Relaxed structures: HfSiO4

Biaxial strain was applied to HfSiO4 in the (001) plane. Positive strain is tensile. Indices refer to the conventional cell of the ordered crystal (Cmmm). The atoms and the rest of the lattice relaxed, so that the only stress is the imposed one.

HfSiO4 (Cmmm), -1% biaxial strain in the (001) plane, relaxed in PBE (VASP):
{"group": "Cmmm", "cell": {"a": 6.308, "b": 6.497, "c": 2.991}, "sites": [["Hf", "2a", 0, 0, 0], ["O", "4h", 0.2207, 0, 0.5], ["O", "4i", 0, 0.3209, 0], ["Si", "2c", 0, 0.5, 0.5]]}

HfSiO4 (Cmmm), -2% biaxial strain in the (001) plane, relaxed in PBE (VASP):
{"group": "Cmmm", "cell": {"a": 6.244, "b": 6.432, "c": 3.012}, "sites": [["Hf", "2a", 0, 0, 0], ["O", "4h", 0.2207, 0, 0.5], ["O", "4i", 0, 0.3207, 0], ["Si", "2c", 0, 0.5, 0.5]]}

HfSiO4 (Cmmm), -3% biaxial strain in the (001) plane, relaxed in PBE (VASP):
{"group": "Cmmm", "cell": {"a": 6.18, "b": 6.366, "c": 3.036}, "sites": [["Hf", "2a", 0, 0, 0], ["O", "4h", 0.2205, 0, 0.5], ["O", "4i", 0, 0.3207, 0], ["Si", "2c", 0, 0.5, 0.5]]}

HfSiO4 (Cmmm), -3% biaxial strain in the (001) plane, other dimensions held, relaxed in PBE (VASP):
{"group": "Cmmm", "cell": {"a": 6.18, "b": 6.366, "c": 2.971}, "sites": [["Hf", "2a", 0, 0, 0], ["O", "4h", 0.2215, 0, 0.5], ["O", "4i", 0, 0.3207, 0], ["Si", "2c", 0, 0.5, 0.5]]}
